Relaxed structures: HfTaNb2N4

The Nb and Hf atoms of HfTaNb2N4 were arranged in different patterns on the sites that they share. All patterns used one cell of 16 atoms with 6 of these sites, and the atoms and the lattice relaxed.

HfTaNb2N4 (P-6m2), P-6m2 order with 40% unlike pairs, relaxed in PBE:
{"group": "P-6m2", "cell": {"a": 3.013, "c": 11.164}, "sites": [["Hf", "1a", 0, 0, 0], ["N", "2i", "2/3", "1/3", 0.1295], ["N", "2i", "2/3", "1/3", 0.3766], ["Nb", "2h", "1/3", "2/3", 0.2499], ["Ta", "1b", 0, 0, 0.5]]}

HfTaNb2N4 (P3m1), P3m1 order with 20% unlike pairs, relaxed in PBE:
{"group": "P3m1", "cell": {"a": 3.013, "c": 11.156}, "sites": [["Hf", "1a", 0, 0, 0.7504], ["N", "1b", "1/3", "2/3", 0.1256], ["N", "1b", "1/3", "2/3", 0.3754], ["N", "1b", "1/3", "2/3", 0.6197], ["N", "1b", "1/3", "2/3", 0.8794], ["Nb", "1a", 0, 0, 0.2495], ["Nb", "1c", "2/3", "1/3", 0.0002], ["Ta", "1c", "2/3", "1/3", 0.4998]]}
